Computed properties of Ta3WAs4 (Cc)

Ta3WAs4 was modelled from MoAs (Pnma) by replacing Mo by W, then replacing 75% of the W by Ta in an ordered pattern.

Method
The geometry is from r2SCAN (VASP, 450 eV cutoff) under symmetry constraints. Values from PBEsol (VASP) and the machine-learned potential SevenNet-l3i5 follow a separate relaxation.

Computing times, on virtual CPUs of a shared Intel Xeon server
Method | k-points | One run
r2SCAN (VASP) | 5×5×5 | not given
r2SCAN (GPAW) | 5×5×5 | 11 min on 8 CPUs
PBEsol (VASP) | 5×5×5 | not given
SevenNet-l3i5 | n/a | 1.4 s on 1 CPU
One run is the wall time to compute the 16-atom cell from scratch, at fixed geometry with those k-points, plus any analysis of its bands, orbitals and charges, which differs between methods.

The density of states is a broadened average over interpolated bands, and can be 20% or more from the value at the Fermi level itself.

Properties
Method | Formation energy (eV/atom) | Volume per atom (Å³) | Bulk modulus (GPa) | Density of states within 0.4 eV of E_F (states/eV per atom)
r2SCAN | −0.438 | 17.47 | n/a | 0.38
PBEsol | −0.411 | 17.05 | n/a | 0.42
SevenNet-l3i5 | −0.414 | 17.40 | 151 | n/a

It has no band gap in r2SCAN, and the states at the Fermi level are mainly Ta d and W d.

Stability
At 0 K, SevenNet-l3i5 finds no imaginary vibration in a supercell of 32 atoms. Its r2SCAN energy of mixing from WAs and TaAs in the Pnma structure is −9 meV/atom.

Structure
data_Ta3WAs4
_symmetry_space_group_name_H-M 'Cc'
_symmetry_Int_Tables_number 9
_cell_length_a 7.03
_cell_length_b 12.398
_cell_length_c 7.309
_cell_angle_alpha 90
_cell_angle_beta 118.68
_cell_angle_gamma 90
loop_
_atom_site_label
_atom_site_fract_x
_atom_site_fract_y
_atom_site_fract_z
As1 0.2852 0.0282 0.5745
As2 0.2916 0.4737 0.0774
As3 0.4618 0.2194 0.4265
As4 0.463 0.7215 0.4239
Ta1 0.0912 0.6204 0.1826
W1 0.0885 0.121 0.1783
Ta2 0.1567 0.131 0.8192
Ta3 0.1619 0.3706 0.3176